Relaxed structures: MgZn3O4

The outermost plane of Zn on both faces of a (100) film of MgZn3O4 was replaced by Cu, Cd or Sn. The film has 40 atoms in its cell. They relaxed, at the in-plane lattice that an earlier step gave it.

A (100) film of MgZn3O4, about 11 Å thick, relaxed in PBEsol:
40
Lattice="4.2522 0 0 0 8.5119 0 0 0 21.5044" pbc="T T F"
O 0 0 6.484
Zn 0 2.141 6.53
O 2.126 2.133 6.47
O 0 4.256 6.509
Zn 2.126 4.256 6.531
Zn 0 6.37 6.53
O 2.126 6.379 6.47
Mg 2.126 0 6.554
Zn 0 0 8.61
O 2.126 0 8.63
Zn 2.126 2.133 8.611
O 0 2.151 8.631
Mg 0 4.256 8.641
O 2.126 4.256 8.643
O 0 6.361 8.631
Zn 2.126 6.379 8.611
O 0 0 10.752
Mg 2.126 0 10.752
Zn 0 2.121 10.752
O 2.126 2.103 10.752
O 0 4.256 10.752
Zn 2.126 4.256 10.752
Zn 0 6.391 10.752
O 2.126 6.408 10.752
Zn 0 0 12.894
O 2.126 0 12.874
Zn 2.126 2.133 12.893
O 0 2.151 12.874
Mg 0 4.256 12.863
O 2.126 4.256 12.861
O 0 6.361 12.874
Zn 2.126 6.379 12.893
O 0 0 15.021
Mg 2.126 0 14.951
Zn 0 2.141 14.974
O 2.126 2.133 15.035
O 0 4.256 14.996
Zn 2.126 4.256 14.974
Zn 0 6.37 14.974
O 2.126 6.379 15.035

A (100) film of MgZn3O4, about 11 Å thick, relaxed in r2SCAN:
40
Lattice="4.2522 0 0 0 8.5119 0 0 0 21.5044" pbc="T T F"
O 0 0 6.49
Zn 0 2.139 6.526
O 2.126 2.126 6.471
O 0 4.256 6.512
Zn 2.126 4.256 6.527
Zn 0 6.373 6.526
O 2.126 6.386 6.471
Mg 2.126 0 6.553
Zn 0 0 8.614
O 2.126 0 8.629
Zn 2.126 2.133 8.614
O 0 2.157 8.63
Mg 0 4.256 8.64
O 2.126 4.256 8.642
O 0 6.355 8.63
Zn 2.126 6.379 8.614
O 0 0 10.752
Mg 2.126 0 10.752
Zn 0 2.122 10.752
O 2.126 2.098 10.752
O 0 4.256 10.752
Zn 2.126 4.256 10.752
Zn 0 6.39 10.752
O 2.126 6.414 10.752
Zn 0 0 12.891
O 2.126 0 12.875
Zn 2.126 2.133 12.891
O 0 2.157 12.874
Mg 0 4.256 12.864
O 2.126 4.256 12.863
O 0 6.355 12.874
Zn 2.126 6.379 12.891
O 0 0 15.015
Mg 2.126 0 14.952
Zn 0 2.139 14.978
O 2.126 2.126 15.033
O 0 4.256 14.992
Zn 2.126 4.256 14.977
Zn 0 6.373 14.978
O 2.126 6.386 15.033

A (100) film of MgZn3O4, about 11 Å thick, with Cu for the outermost Zn, spin-polarized, relaxed in PBEsol:
40
Lattice="4.2522 0 0 0 8.5119 0 0 0 21.565" pbc="T T F"
O 0 0 6.493
Cu 0 2.162 6.504
O 2.126 2.252 6.513
O 0 4.256 6.544
Cu 2.126 4.256 6.471
Cu 0 6.35 6.504
O 2.126 6.26 6.513
Mg 2.126 0 6.582
Zn 0 0 8.633
O 2.126 0 8.615
Zn 2.126 2.163 8.642
Zn 2.126 6.349 8.642
O 0 2.142 8.702
Mg 0 4.256 8.666
O 0 6.37 8.702
O 2.126 4.256 8.765
O 0 0 10.783
Mg 2.126 0 10.783
Zn 0 2.118 10.783
O 2.126 2.068 10.783
O 0 4.256 10.783
Zn 2.126 4.256 10.783
Zn 0 6.394 10.783
O 2.126 6.444 10.783
O 2.126 4.256 12.8
Zn 0 0 12.932
O 0 2.142 12.863
Zn 2.126 2.163 12.923
Mg 0 4.256 12.899
Zn 2.126 6.349 12.923
O 0 6.37 12.863
O 2.126 0 12.95
Mg 2.126 0 14.983
O 0 4.256 15.021
O 0 0 15.072
Cu 0 2.162 15.061
O 2.126 2.252 15.053
Cu 2.126 4.256 15.094
Cu 0 6.35 15.061
O 2.126 6.26 15.053

A (100) film of MgZn3O4, about 11 Å thick, with Cu for the outermost Zn, spin-polarized, relaxed in r2SCAN (doubtful):
40
Lattice="4.2522 0 0 0 8.5119 0 0 0 21.565" pbc="T T F"
O 0 0 6.497
Cu 0 2.172 6.495
O 2.126 2.211 6.504
Cu 2.126 4.256 6.476
Cu 0 6.339 6.495
O 2.126 6.301 6.504
Mg 2.126 0 6.584
O 0 4.256 6.564
Zn 0 0 8.636
O 2.126 0 8.623
Zn 2.126 2.157 8.645
Zn 2.126 6.355 8.645
O 0 2.149 8.688
Mg 0 4.256 8.673
O 2.126 4.256 8.729
O 0 6.363 8.688
O 0 0 10.783
Mg 2.126 0 10.783
Zn 0 2.119 10.783
O 2.126 2.074 10.783
O 0 4.256 10.783
Zn 2.126 4.256 10.783
Zn 0 6.393 10.783
O 2.126 6.438 10.783
O 2.126 4.256 12.836
Zn 0 0 12.929
O 2.126 0 12.942
O 0 2.149 12.877
Zn 2.126 2.157 12.92
Mg 0 4.256 12.892
O 0 6.363 12.877
Zn 2.126 6.355 12.92
Mg 2.126 0 14.981
O 0 4.256 15.001
O 0 0 15.068
Cu 0 2.172 15.07
O 2.126 2.211 15.061
Cu 2.126 4.256 15.089
Cu 0 6.339 15.07
O 2.126 6.301 15.061

A (100) film of MgZn3O4, about 11 Å thick, with Cd for the outermost Zn, relaxed in PBEsol:
40
Lattice="4.2522 0 0 0 8.5119 0 0 0 21.565" pbc="T T F"
Cd 0 2.089 6.146
Cd 0 6.423 6.146
O 2.126 1.981 6.293
Cd 2.126 4.256 6.316
O 2.126 6.53 6.293
O 0 4.256 6.442
O 0 0 6.572
Mg 2.126 0 6.645
Zn 0 0 8.661
O 2.126 0 8.672
Zn 2.126 2.142 8.652
O 0 2.161 8.668
Mg 0 4.256 8.664
O 2.126 4.256 8.661
O 0 6.351 8.668
Zn 2.126 6.37 8.652
O 0 0 10.783
Mg 2.126 0 10.783
Zn 0 2.13 10.783
O 2.126 2.105 10.783
O 0 4.256 10.783
Zn 2.126 4.256 10.783
Zn 0 6.382 10.783
O 2.126 6.407 10.783
Zn 0 0 12.904
O 2.126 0 12.893
Zn 2.126 2.142 12.913
O 0 2.161 12.897
Mg 0 4.256 12.901
O 2.126 4.256 12.904
O 0 6.351 12.897
Zn 2.126 6.37 12.913
Mg 2.126 0 14.92
O 0 0 14.993
O 0 4.256 15.123
Cd 2.126 4.256 15.249
O 2.126 1.981 15.272
O 2.126 6.53 15.272
Cd 0 2.089 15.419
Cd 0 6.423 15.419

A (100) film of MgZn3O4, about 11 Å thick, with Cd for the outermost Zn, relaxed in r2SCAN:
40
Lattice="4.2522 0 0 0 8.5119 0 0 0 21.565" pbc="T T F"
Cd 0 2.087 6.123
Cd 0 6.425 6.123
O 2.126 1.972 6.268
Cd 2.126 4.256 6.307
O 2.126 6.54 6.268
O 0 4.256 6.445
O 0 0 6.58
Mg 2.126 0 6.641
Zn 0 0 8.657
O 2.126 0 8.668
Zn 2.126 2.142 8.66
O 0 2.169 8.667
Mg 0 4.256 8.661
O 2.126 4.256 8.66
O 0 6.343 8.667
Zn 2.126 6.369 8.66
O 0 0 10.783
Mg 2.126 0 10.783
Zn 0 2.13 10.783
O 2.126 2.098 10.783
O 0 4.256 10.783
Zn 2.126 4.256 10.783
Zn 0 6.382 10.783
O 2.126 6.414 10.783
Zn 0 0 12.908
O 2.126 0 12.897
Zn 2.126 2.142 12.905
O 0 2.169 12.898
Mg 0 4.256 12.904
O 2.126 4.256 12.905
O 0 6.343 12.898
Zn 2.126 6.369 12.905
Mg 2.126 0 14.924
O 0 0 14.985
O 0 4.256 15.12
O 2.126 1.972 15.297
Cd 2.126 4.256 15.258
O 2.126 6.54 15.297
Cd 0 2.087 15.442
Cd 0 6.425 15.442

A (100) film of MgZn3O4, about 11 Å thick, with Sn for the outermost Zn, relaxed in PBEsol:
40
Lattice="4.2522 0 0 0 8.5119 0 0 0 21.565" pbc="T T F"
Sn 0 1.99 5.56
Sn 0 6.522 5.56
Sn 2.126 4.256 6.026
O 0 0 6.477
O 2.126 1.952 6.476
O 2.126 6.56 6.476
O 0 4.256 6.577
Mg 2.126 0 6.798
O 2.126 4.256 8.389
Zn 2.126 2.177 8.629
Mg 0 4.256 8.608
Zn 2.126 6.335 8.629
Zn 0 0 8.716
O 2.126 0 8.742
O 0 2.12 8.686
O 0 6.392 8.686
O 0 0 10.783
Mg 2.126 0 10.783
Zn 0 2.137 10.783
O 2.126 2.2 10.783
O 0 4.256 10.783
Zn 2.126 4.256 10.783
O 2.126 6.312 10.783
Zn 0 6.375 10.783
Zn 0 0 12.849
O 2.126 0 12.823
O 0 2.12 12.879
Zn 2.126 2.177 12.936
Zn 2.126 6.335 12.936
O 0 6.392 12.879
Mg 0 4.256 12.957
O 2.126 4.256 13.176
Mg 2.126 0 14.767
O 0 4.256 14.988
O 0 0 15.088
O 2.126 1.952 15.089
O 2.126 6.56 15.089
Sn 2.126 4.256 15.539
Sn 0 1.99 16.005
Sn 0 6.522 16.005

A (100) film of MgZn3O4, about 11 Å thick, with Sn for the outermost Zn, relaxed in r2SCAN:
40
Lattice="4.2522 0 0 0 8.5119 0 0 0 21.565" pbc="T T F"
Sn 0 1.966 5.534
Sn 0 6.546 5.534
Sn 2.126 4.256 6.026
O 0 0 6.483
O 2.126 1.946 6.466
O 2.126 6.566 6.466
O 0 4.256 6.567
Mg 2.126 0 6.8
O 2.126 4.256 8.381
Zn 2.126 2.178 8.628
Mg 0 4.256 8.592
Zn 2.126 6.334 8.628
Zn 0 0 8.724
O 2.126 0 8.738
O 0 2.128 8.689
O 0 6.384 8.689
O 0 0 10.783
Mg 2.126 0 10.783
Zn 0 2.143 10.783
O 2.126 2.193 10.783
O 0 4.256 10.783
Zn 2.126 4.256 10.783
O 2.126 6.319 10.783
Zn 0 6.369 10.783
Zn 0 0 12.841
O 2.126 0 12.827
O 0 2.128 12.876
Zn 2.126 2.178 12.937
Zn 2.126 6.334 12.937
O 0 6.384 12.876
Mg 0 4.256 12.973
O 2.126 4.256 13.184
Mg 2.126 0 14.765
O 0 4.256 14.998
O 0 0 15.082
O 2.126 1.946 15.099
O 2.126 6.566 15.099
Sn 2.126 4.256 15.539
Sn 0 1.966 16.031
Sn 0 6.546 16.031
